Trigonal CoAu3In4 from first principles

This crystal was derived from CoCu3Sn4 (P-3m1; itself made from SnCu by substitution) by replacing Cu by Au, then replacing Sn by In.

Method
Structure relaxed by r2SCAN in our DFT code. Relaxed separately: the hybrid HSE06 (our DFT code), PBEsol (VASP) and the hybrid HSE12s+SOC (our DFT code).

Computing times, on virtual CPUs of a shared AMD EPYC server
Method | k-points | One run
r2SCAN (our DFT code) | 10×10×3 | 58 s on 1 CPU
r2SCAN (VASP) | 10×10×3 | not given
PBEsol (VASP) | 10×10×3 | not given
OFR2 (VASP) | 10×10×3 | not given
r2SCAN (our DFT code, second run) | 10×10×3 | 33 s on 1 CPU
HSE06 (our DFT code) | 8×8×3 | 44 s on 6 CPUs
HSE12s+SOC (our DFT code) | 8×8×3 | 4.2 min on 16 CPUs
PBEsol+DMFT (w2dynamics) | 10×10×4 | not given
One run is the wall time to compute the 8-atom cell from scratch, at fixed geometry with those k-points, plus any analysis of its bands, orbitals and charges, which differs between methods. DMFT's k-points and times are for primitive cells, which can have fewer atoms, and one run covers its bands and all the iterations of its loop.

The properties listed below are for a state with no moment on Co. HSE06 tends to make a metal's bands too wide and its moments too large, so a GGA is often nearer to measurement. HSE12s+SOC tends to make a metal's bands too wide and its moments too large, so a GGA is often nearer to measurement. HSE12s is a refit of the screened hybrid HSE06, with more exact exchange of half the range. The density of states is a broadened average over interpolated bands, and can be 20% or more from the value at the Fermi level itself. A review of the runs doubts the volume per atom and density of states from HSE12s+SOC (our DFT code), as the run may have ended in a false, metastable or unconverged electronic or spin state.

Structure
data_CoAu3In4
_symmetry_space_group_name_H-M 'P-3m1'
_symmetry_Int_Tables_number 164
_cell_length_a 4.25
_cell_length_b 4.25
_cell_length_c 10.721
_cell_angle_alpha 90
_cell_angle_beta 90
_cell_angle_gamma 120
loop_
_atom_site_label
_atom_site_fract_x
_atom_site_fract_y
_atom_site_fract_z
Co1 0 0 0.5
Au1 0 0 0.2632
Au2 0 0 0
In1 0.6667 0.3333 0.1322
In2 0.3333 0.6667 0.4038

Properties
Formation energy (eV/atom): r2SCAN gives −0.143, HSE06 gives −0.044, PBEsol gives −0.133
Volume per atom (Å³): r2SCAN gives 20.96, HSE06 gives 21.02, PBEsol gives 20.54, HSE12s+SOC gives 21.46
Density of states at E_F (states/eV per atom): r2SCAN gives 0.50, HSE06 gives 0.42, PBEsol gives 0.54, HSE12s+SOC gives 0.38

It has no band gap in r2SCAN, and the states at the Fermi level are mainly In p and Co d. It has none in HSE06 or HSE12s+SOC either. Dynamical mean-field theory (PBEsol+DMFT in w2dynamics; U = 7.3 eV and J = 0.88 eV on Co d) describes the paramagnet at 600 K. Such results depend on U and J. The paramagnet is a Fermi liquid. It has a mass enhancement of 1.3 and no large unscreened d moment.

Stability
At 0 K, LDA in our DFT code finds no imaginary vibration at the zone centre.